SnGeSi8 (R3m)

The starting structure is that of Si (Fd-3m), with 1/10 of the Si replaced by Ge and 1/10 of the Si replaced by Sn in one ordered arrangement.

Method
Quantum ESPRESSO relaxed the cell in PBE, with GBRV 1.5 ultrasoft PBE pseudopotentials, cutoffs of 60 Ry for the orbitals and 480 Ry for the density, and Gaussian smearing of 0.02 eV. That geometry also served for the hybrid HSE06 (VASP). A copy was also relaxed with the machine-learned potential PET-OMAD-S and PBEsol (VASP).

Computing times, on virtual CPUs of a shared server
Method | k-points | One run
PBE (Quantum ESPRESSO) | 7×7×7 | 4 min on 8 CPUs
PBEsol (VASP) | 7×7×7 | not given
HSE06 (VASP) | 4×4×4 | not given
PET-OMAD-S | n/a | under 1 s on 1 CPU
One run is the wall time to compute the 10-atom cell from scratch, at fixed geometry with those k-points, plus any analysis of its bands, orbitals and charges, which differs between methods.

The HSE06 k-mesh misses a band edge, which was reached by a step of 0.10 eV along the PBE bands.

Structure
The crystal is trigonal (R3m). Its primitive cell in fractional coordinates:
a, b, c = 3.964, 3.964, 16.388 Å; α, β, γ = 90°, 96.95°, 120°
Si 0.9077 0.9538 0.8615
Si 0.605 0.3025 0.9076
Si 0.0908 0.5454 0.6362
Si 0.2967 0.1484 0.4451
Si 0.9942 0.4971 0.4913
Si 0.5018 0.7509 0.2527
Si 0.1993 0.0996 0.2989
Si 0.7022 0.3511 0.0533
Ge 0.402 0.701 0.103
Sn 0.8003 0.9001 0.7004

Stability
At 0 K, PET-OMAD-S finds no imaginary vibration in a supercell of 40 atoms. In PBE it is unstable against its elements.

Properties
Property | Method and value
Band gap (eV) | PBE gives 0.03, HSE06 gives 0.57, PBEsol gives 0.00
Formation energy (eV/atom) | PBE gives 0.078, PET-OMAD-S gives 0.063, PBEsol gives 0.076
Volume per atom (Å³) | PBE gives 22.08, PET-OMAD-S gives 21.51, PBEsol gives 21.61
Bulk modulus (GPa) | PET-OMAD-S gives 78

mBJ in the program VASP has no result, as it failed a test of convergence.